Relaxed structures: TaNbRu4Rh2

In TaNbRu4Rh2, every Nb atom was replaced by Ti, Mo or W. Each began in the structure of TaNbRu4Rh2, and the atoms and the lattice relaxed within its symmetry.

TaNbRu4Rh2 (P4/mmm), relaxed in LDA (VASP):
{"group": "P4/mmm", "cell": {"a": 5.398, "c": 3.852}, "sites": [["Nb", "1b", 0, 0, 0.5], ["Rh", "2e", 0, 0.5, 0.5], ["Ru", "4j", 0.2504, 0.2504, 0], ["Ta", "1d", 0.5, 0.5, 0.5]]}

TaNbRu4Rh2 (P4/mmm), relaxed in BEEF-vdW (VASP):
{"group": "P4/mmm", "cell": {"a": 5.505, "c": 3.929}, "sites": [["Nb", "1b", 0, 0, 0.5], ["Rh", "2e", 0, 0.5, 0.5], ["Ru", "4j", 0.2507, 0.2507, 0], ["Ta", "1d", 0.5, 0.5, 0.5]]}

TaTiRu4Rh2 (P4/mmm), relaxed in PBEsol (our DFT code):
{"group": "P4/mmm", "cell": {"a": 5.382, "c": 3.873}, "sites": [["Rh", "2e", 0, 0.5, 0.5], ["Ru", "4j", 0.2464, 0.2464, 0], ["Ta", "1d", 0.5, 0.5, 0.5], ["Ti", "1b", 0, 0, 0.5]]}

TaTiRu4Rh2 (P4/mmm), relaxed in LDA (VASP):
{"group": "P4/mmm", "cell": {"a": 5.351, "c": 3.848}, "sites": [["Rh", "2e", 0, 0.5, 0.5], ["Ru", "4j", 0.2459, 0.2459, 0], ["Ta", "1d", 0.5, 0.5, 0.5], ["Ti", "1b", 0, 0, 0.5]]}

TaTiRu4Rh2 (P4/mmm), relaxed in BEEF-vdW (VASP):
{"group": "P4/mmm", "cell": {"a": 5.46, "c": 3.93}, "sites": [["Rh", "2e", 0, 0.5, 0.5], ["Ru", "4j", 0.2469, 0.2469, 0], ["Ta", "1d", 0.5, 0.5, 0.5], ["Ti", "1b", 0, 0, 0.5]]}

TaMoRu4Rh2 (P4/mmm), relaxed in PBEsol (our DFT code):
{"group": "P4/mmm", "cell": {"a": 5.417, "c": 3.829}, "sites": [["Mo", "1b", 0, 0, 0.5], ["Rh", "2e", 0, 0.5, 0.5], ["Ru", "4j", 0.2441, 0.2441, 0], ["Ta", "1d", 0.5, 0.5, 0.5]]}

TaMoRu4Rh2 (P4/mmm), relaxed in LDA (VASP):
{"group": "P4/mmm", "cell": {"a": 5.389, "c": 3.809}, "sites": [["Mo", "1b", 0, 0, 0.5], ["Rh", "2e", 0, 0.5, 0.5], ["Ru", "4j", 0.2444, 0.2444, 0], ["Ta", "1d", 0.5, 0.5, 0.5]]}

TaMoRu4Rh2 (P4/mmm), relaxed in BEEF-vdW (VASP):
{"group": "P4/mmm", "cell": {"a": 5.495, "c": 3.882}, "sites": [["Mo", "1b", 0, 0, 0.5], ["Rh", "2e", 0, 0.5, 0.5], ["Ru", "4j", 0.2445, 0.2445, 0], ["Ta", "1d", 0.5, 0.5, 0.5]]}

TaWRu4Rh2 (P4/mmm), relaxed in PBEsol (our DFT code):
{"group": "P4/mmm", "cell": {"a": 5.42, "c": 3.836}, "sites": [["Rh", "2e", 0, 0.5, 0.5], ["Ru", "4j", 0.2443, 0.2443, 0], ["Ta", "1d", 0.5, 0.5, 0.5], ["W", "1b", 0, 0, 0.5]]}

TaWRu4Rh2 (P4/mmm), relaxed in LDA (VASP):
{"group": "P4/mmm", "cell": {"a": 5.393, "c": 3.817}, "sites": [["Rh", "2e", 0, 0.5, 0.5], ["Ru", "4j", 0.2446, 0.2446, 0], ["Ta", "1d", 0.5, 0.5, 0.5], ["W", "1b", 0, 0, 0.5]]}

TaWRu4Rh2 (P4/mmm), relaxed in BEEF-vdW (VASP):
{"group": "P4/mmm", "cell": {"a": 5.497, "c": 3.888}, "sites": [["Rh", "2e", 0, 0.5, 0.5], ["Ru", "4j", 0.2443, 0.2443, 0], ["Ta", "1d", 0.5, 0.5, 0.5], ["W", "1b", 0, 0, 0.5]]}
